Monoclinic W3Cu2Al4 from first principles

This crystal was derived from Ti3Cu2Al4 (C2/m) by replacing Ti by W.

Method
We optimised the atoms and lattice with plane-wave r2SCAN in VASP, keeping the symmetry. We then ran the hybrid HSE06 (VASP) and GAM (VASP) on the result. For comparison we relaxed it with the machine-learned potential PET-OMAD-S.

Computing times, on virtual CPUs of a shared AMD EPYC server
Method | k-points | One run
r2SCAN (VASP) | 9×9×5 | not given
r2SCAN (GPAW) | 9×9×5 | 6.4 min on 8 CPUs
GAM (VASP) | 9×9×5 | not given
HSE06 (VASP) | 8×8×6 | not given
PET-OMAD-S | n/a | under 1 s on 1 CPU
One run is the wall time to compute the 9-atom cell from scratch, at fixed geometry with those k-points, plus any analysis of its bands, orbitals and charges, which differs between methods. HSE06 (VASP) takes its exact exchange from every second k-point along each axis.

HSE06 tends to make a metal's bands too wide and its moments too large, so a GGA is often nearer to measurement. GAM is a nonseparable gradient functional of the Minnesota family, made for molecules, including those with transition metals. The density of states is a broadened average over interpolated bands, and can be 20% or more from the value at the Fermi level itself.

Structure
data_W3Cu2Al4
_symmetry_space_group_name_H-M 'C2/m'
_symmetry_Int_Tables_number 12
_cell_length_a 9.178
_cell_length_b 4.297
_cell_length_c 7.901
_cell_angle_alpha 90
_cell_angle_beta 124.53
_cell_angle_gamma 90
loop_
_atom_site_label
_atom_site_fract_x
_atom_site_fract_y
_atom_site_fract_z
Al1 0.0708 0 0.396
Al2 0.7113 0 0.0561
W1 0 0 0
W2 0.3363 0 0.3289
Cu1 0.61 0 0.28

Properties
Formation energy (eV/atom): r2SCAN gives 0.031, PET-OMAD-S gives 0.066
Volume per atom (Å³): r2SCAN gives 14.26, PET-OMAD-S gives 14.18
Bulk modulus (GPa): PET-OMAD-S gives 177
Density of states at E_F (states/eV per atom): r2SCAN gives 0.59, HSE06 gives 0.46, GAM gives 0.65

It has no band gap in r2SCAN, and the states at the Fermi level are mainly W d. It has none in HSE06 either. The force field EAM disagrees on the volume per atom, giving 16.25 Å³.

Stability
At 0 K, PET-OMAD-S finds no imaginary vibration in a supercell of 72 atoms. In r2SCAN it is unstable against its elements.